Relaxed structures: SiGe7

One point defect at a time was put into SiGe7: Ge vacancy (site 2 of 5); Ge vacancy (site 5 of 5); Ge interstitial. The perfect cell has 32 atoms. Its lattice was held, and the atoms relaxed.

A neutral Ge vacancy (site 2 of 5) in SiGe7 (Pmm2), 32-atom cell, spin-polarized, relaxed in PBE (GPAW):
{"group": "Fmm2", "cell": {"a": 16.237, "b": 16.246, "c": 11.411}, "sites": [["Ge", "4a", 0, 0, 0.5018], ["Ge", "8b", 0.25, 0.25, 0.4953], ["Ge", "8c", 0, 0.1121, 0.1132], ["Ge", "8c", 0, 0.128, 0.6258], ["Ge", "8c", 0, 0.2456, 0.9972], ["Ge", "8d", 0.1142, 0, 0.8836], ["Ge", "8d", 0.1264, 0, 0.3741], ["Ge", "8d", 0.246, 0, 0.0012], ["Ge", "16e", 0.1224, 0.1263, 0.2491], ["Ge", "16e", 0.1239, 0.1261, 0.754], ["Ge", "16e", 0.2492, 0.1253, 0.1264], ["Si", "16e", 0.1238, 0.25, 0.8744]]}

A neutral Ge vacancy (site 5 of 5) in SiGe7 (Pmm2), 32-atom cell, relaxed in PBE (GPAW):
{"group": "Fmm2", "cell": {"a": 16.237, "b": 16.246, "c": 11.411}, "sites": [["Ge", "4a", 0, 0, 0.2458], ["Ge", "8b", 0.25, 0.25, 0.2513], ["Ge", "8c", 0, 0.1081, 0.8573], ["Ge", "8c", 0, 0.124, 0.3773], ["Ge", "8c", 0, 0.2466, 0.7551], ["Ge", "8d", 0.2486, 0, 0.2467], ["Ge", "16e", 0.1212, 0.1214, 0.9973], ["Ge", "16e", 0.1231, 0.249, 0.1253], ["Ge", "16e", 0.124, 0.1219, 0.5061], ["Ge", "16e", 0.2494, 0.1232, 0.877], ["Si", "8d", 0.1241, 0, 0.123], ["Si", "8d", 0.1248, 0, 0.6321]]}

A neutral Ge interstitial in SiGe7 (Pmm2), 32-atom cell, relaxed in PBE (GPAW):
{"group": "Fmm2", "cell": {"a": 16.237, "b": 16.246, "c": 11.411}, "sites": [["Ge", "4a", 0, 0, 0.003], ["Ge", "4a", 0, 0, 0.2547], ["Ge", "4a", 0, 0, 0.7466], ["Ge", "8c", 0, 0.1273, 0.6252], ["Ge", "8c", 0, 0.135, 0.1343], ["Ge", "8d", 0.1253, 0, 0.3787], ["Ge", "8d", 0.1326, 0, 0.8693], ["Ge", "8d", 0.2436, 0, 0.2427], ["Ge", "16e", 0.1249, 0.1267, 0.4999], ["Ge", "16e", 0.1258, 0.2492, 0.3698], ["Ge", "16e", 0.1267, 0.1282, 0.0001], ["Ge", "16e", 0.2491, 0.1287, 0.6268], ["Si", "8b", 0.25, 0.25, 0.2503], ["Si", "8c", 0, 0.2436, 0.7561]]}
